Relaxed structures: ZnGeP2

In ZnGeP2, one Zn atom in 8 was replaced by Mg, Pd or Pb. All runs used one cell of 32 atoms, in which the atoms and the lattice relaxed.

ZnGeP2 (I-42d), relaxed in LC-ωPBE:
{"group": "I-42d", "cell": {"a": 5.378, "c": 10.602}, "sites": [["Ge", "4b", 0, 0, 0.5], ["P", "8d", 0.243, 0.75, 0.625], ["Zn", "4a", 0, 0, 0]]}

Mg substituting for Zn in ZnGeP2 (I-42d), 1 in 8, relaxed in r2SCAN:
{"group": "I-4", "cell": {"a": 7.753, "c": 21.473}, "sites": [["Ge", "4e", 0, 0, 0.2507], ["Ge", "4f", 0, 0.5, 0.5015], ["Ge", "8g", 0.2471, 0.7472, 0.3759], ["Mg", "2d", 0, 0.5, 0.75], ["P", "8g", 0.0015, 0.7453, 0.4388], ["P", "8g", 0.0021, 0.2477, 0.1878], ["P", "8g", 0.0033, 0.7487, 0.937], ["P", "8g", 0.0036, 0.2386, 0.6842], ["Zn", "2a", 0, 0, 0], ["Zn", "2b", 0, 0, 0.5], ["Zn", "2c", 0, 0.5, 0.25], ["Zn", "8g", 0.2477, 0.7491, 0.1242]]}

Mg substituting for Zn in ZnGeP2 (I-42d), 1 in 8, relaxed in PBEsol:
{"group": "I-4", "cell": {"a": 7.725, "c": 21.424}, "sites": [["Ge", "4e", 0, 0, 0.2507], ["Ge", "4f", 0, 0.5, 0.5017], ["Ge", "8g", 0.2468, 0.7469, 0.376], ["Mg", "2d", 0, 0.5, 0.75], ["P", "8g", 0.0001, 0.7463, 0.4389], ["P", "8g", 0.0008, 0.249, 0.1879], ["P", "8g", 0.0021, 0.7501, 0.937], ["P", "8g", 0.0024, 0.239, 0.6839], ["Zn", "2a", 0, 0, 0], ["Zn", "2b", 0, 0, 0.5], ["Zn", "2c", 0, 0.5, 0.25], ["Zn", "8g", 0.2472, 0.7491, 0.1242]]}

Mg substituting for Zn in ZnGeP2 (I-42d), 1 in 8, relaxed in r2SCAN+SOC:
{"group": "I-4", "cell": {"a": 7.753, "c": 21.472}, "sites": [["Ge", "4e", 0, 0, 0.2507], ["Ge", "4f", 0, 0.5, 0.5015], ["Ge", "8g", 0.2471, 0.7472, 0.3759], ["Mg", "2d", 0, 0.5, 0.75], ["P", "8g", 0.0015, 0.7453, 0.4388], ["P", "8g", 0.0021, 0.2477, 0.1878], ["P", "8g", 0.0032, 0.7487, 0.937], ["P", "8g", 0.0036, 0.2386, 0.6842], ["Zn", "2a", 0, 0, 0], ["Zn", "2b", 0, 0, 0.5], ["Zn", "2c", 0, 0.5, 0.25], ["Zn", "8g", 0.2477, 0.7491, 0.1242]]}

Mg substituting for Zn in ZnGeP2 (I-42d), 1 in 8, relaxed in LC-ωPBE:
{"group": "I-4", "cell": {"a": 7.649, "c": 21.237}, "sites": [["Ge", "4e", 0, 0, 0.2505], ["Ge", "4f", 0, 0.5, 0.5015], ["Ge", "8g", 0.247, 0.7471, 0.3759], ["Mg", "2d", 0, 0.5, 0.75], ["P", "8g", 0.0027, 0.7439, 0.4388], ["P", "8g", 0.0035, 0.2464, 0.1878], ["P", "8g", 0.0047, 0.7474, 0.937], ["P", "8g", 0.005, 0.2373, 0.6843], ["Zn", "2a", 0, 0, 0], ["Zn", "2b", 0, 0, 0.5], ["Zn", "2c", 0, 0.5, 0.25], ["Zn", "8g", 0.2477, 0.7493, 0.1243]]}

Mg substituting for Zn in ZnGeP2 (I-42d), 1 in 8, relaxed in HSE06:
{"group": "I-4", "cell": {"a": 7.783, "c": 21.514}, "sites": [["Ge", "4e", 0, 0, 0.2506], ["Ge", "4f", 0, 0.5, 0.5013], ["Ge", "8g", 0.2474, 0.7475, 0.3758], ["Mg", "2d", 0, 0.5, 0.75], ["P", "8g", 0.003, 0.7441, 0.4386], ["P", "8g", 0.0036, 0.2462, 0.1878], ["P", "8g", 0.0046, 0.747, 0.9371], ["P", "8g", 0.0051, 0.2382, 0.6847], ["Zn", "2a", 0, 0, 0], ["Zn", "2b", 0, 0, 0.5], ["Zn", "2c", 0, 0.5, 0.25], ["Zn", "8g", 0.248, 0.7493, 0.1244]]}

Pd substituting for Zn in ZnGeP2 (I-42d), 1 in 8, relaxed in r2SCAN:
{"group": "I-4", "cell": {"a": 7.693, "c": 21.495}, "sites": [["Ge", "4e", 0, 0, 0.2495], ["Ge", "4f", 0, 0.5, 0.5002], ["Ge", "8g", 0.2473, 0.2498, 0.6255], ["P", "8g", 0.0012, 0.7497, 0.6886], ["P", "8g", 0.0016, 0.7482, 0.4375], ["P", "8g", 0.0026, 0.748, 0.9372], ["P", "8g", 0.0035, 0.2484, 0.1875], ["Pd", "2d", 0, 0.5, 0.75], ["Zn", "2a", 0, 0, 0], ["Zn", "2b", 0, 0, 0.5], ["Zn", "2c", 0, 0.5, 0.25], ["Zn", "8g", 0.2485, 0.7505, 0.1251]]}

Pd substituting for Zn in ZnGeP2 (I-42d), 1 in 8, relaxed in PBEsol:
{"group": "I-4", "cell": {"a": 7.66, "c": 21.449}, "sites": [["Ge", "4e", 0, 0, 0.2497], ["Ge", "4f", 0, 0.5, 0.5003], ["Ge", "8g", 0.2467, 0.2499, 0.6257], ["P", "8g", 0.0006, 0.7495, 0.4375], ["P", "8g", 0.0014, 0.7494, 0.9371], ["P", "8g", 0.0025, 0.2496, 0.1876], ["P", "8g", 0.0031, 0.7476, 0.6887], ["Pd", "2d", 0, 0.5, 0.75], ["Zn", "2a", 0, 0, 0], ["Zn", "2b", 0, 0, 0.5], ["Zn", "2c", 0, 0.5, 0.25], ["Zn", "8g", 0.2481, 0.7503, 0.125]]}

Pd substituting for Zn in ZnGeP2 (I-42d), 1 in 8, relaxed in r2SCAN+SOC:
{"group": "I-4", "cell": {"a": 7.69, "c": 21.504}, "sites": [["Ge", "4e", 0, 0, 0.2496], ["Ge", "4f", 0, 0.5, 0.5003], ["Ge", "8g", 0.2473, 0.2498, 0.6255], ["P", "8g", 0.0012, 0.7496, 0.6885], ["P", "8g", 0.0016, 0.7482, 0.4375], ["P", "8g", 0.0026, 0.7481, 0.9372], ["P", "8g", 0.0035, 0.2484, 0.1875], ["Pd", "2d", 0, 0.5, 0.75], ["Zn", "2a", 0, 0, 0], ["Zn", "2b", 0, 0, 0.5], ["Zn", "2c", 0, 0.5, 0.25], ["Zn", "8g", 0.2484, 0.7505, 0.125]]}

Pd substituting for Zn in ZnGeP2 (I-42d), 1 in 8, relaxed in HSE06:
{"group": "I-4", "cell": {"a": 7.715, "c": 21.576}, "sites": [["Ge", "4e", 0, 0, 0.2492], ["Ge", "4f", 0, 0.5, 0], ["Ge", "8g", 0.2475, 0.2502, 0.6254], ["P", "8g", 0.0009, 0.2497, 0.6887], ["P", "8g", 0.0031, 0.7471, 0.4373], ["P", "8g", 0.004, 0.7463, 0.9374], ["P", "8g", 0.005, 0.247, 0.1874], ["Pd", "2d", 0, 0.5, 0.75], ["Zn", "2a", 0, 0, 0], ["Zn", "2b", 0, 0, 0.5], ["Zn", "2c", 0, 0.5, 0.25], ["Zn", "8g", 0.2488, 0.7508, 0.1251]]}

Pb substituting for Zn in ZnGeP2 (I-42d), 1 in 8, relaxed in r2SCAN:
{"group": "I-4", "cell": {"a": 7.809, "c": 21.633}, "sites": [["Ge", "4e", 0, 0, 0.2501], ["Ge", "4f", 0, 0.5, 0.504], ["Ge", "8g", 0.2427, 0.7438, 0.3775], ["P", "8g", 0.0002, 0.7425, 0.441], ["P", "8g", 0.0009, 0.2183, 0.6771], ["P", "8g", 0.0038, 0.2499, 0.1882], ["P", "8g", 0.0047, 0.7505, 0.9363], ["Pb", "2d", 0, 0.5, 0.75], ["Zn", "2a", 0, 0, 0], ["Zn", "2b", 0, 0, 0.5], ["Zn", "2c", 0, 0.5, 0.25], ["Zn", "8g", 0.2388, 0.7481, 0.1221]]}

Pb substituting for Zn in ZnGeP2 (I-42d), 1 in 8, relaxed in PBEsol:
{"group": "I-4", "cell": {"a": 7.775, "c": 21.559}, "sites": [["Ge", "4e", 0, 0, 0.2484], ["Ge", "4f", 0, 0.5, 0.5034], ["Ge", "8g", 0.2435, 0.7436, 0.3776], ["P", "8g", 0.0013, 0.7811, 0.6783], ["P", "8g", 0.0017, 0.2519, 0.188], ["P", "8g", 0.0019, 0.2551, 0.4407], ["P", "8g", 0.0024, 0.7512, 0.9366], ["Pb", "2d", 0, 0.5, 0.75], ["Zn", "2a", 0, 0, 0], ["Zn", "2b", 0, 0, 0.5], ["Zn", "2c", 0, 0.5, 0.25], ["Zn", "8g", 0.2391, 0.7486, 0.1222]]}

Pb substituting for Zn in ZnGeP2 (I-42d), 1 in 8, relaxed in r2SCAN+SOC:
{"group": "I-4", "cell": {"a": 7.805, "c": 21.631}, "sites": [["Ge", "4e", 0, 0, 0.2499], ["Ge", "4f", 0, 0.5, 0.5039], ["Ge", "8g", 0.2427, 0.744, 0.3775], ["P", "8g", 0.0002, 0.7427, 0.4409], ["P", "8g", 0.0007, 0.2184, 0.6773], ["P", "8g", 0.0038, 0.2501, 0.1882], ["P", "8g", 0.0047, 0.7505, 0.9363], ["Pb", "2d", 0, 0.5, 0.75], ["Zn", "2a", 0, 0, 0], ["Zn", "2b", 0, 0, 0.5], ["Zn", "2c", 0, 0.5, 0.25], ["Zn", "8g", 0.2389, 0.7481, 0.1221]]}

Pb substituting for Zn in ZnGeP2 (I-42d), 1 in 8, relaxed in HSE06:
{"group": "I-4", "cell": {"a": 7.851, "c": 21.596}, "sites": [["Ge", "4e", 0, 0, 0.2505], ["Ge", "4f", 0, 0.5, 0.5041], ["Ge", "8g", 0.2427, 0.7439, 0.3771], ["P", "8g", 0.0025, 0.7404, 0.4409], ["P", "8g", 0.0027, 0.2176, 0.6773], ["P", "8g", 0.0054, 0.2477, 0.1885], ["P", "8g", 0.0067, 0.7487, 0.9361], ["Pb", "2d", 0, 0.5, 0.75], ["Zn", "2a", 0, 0, 0], ["Zn", "2b", 0, 0, 0.5], ["Zn", "2c", 0, 0.5, 0.25], ["Zn", "8g", 0.2391, 0.7477, 0.1222]]}
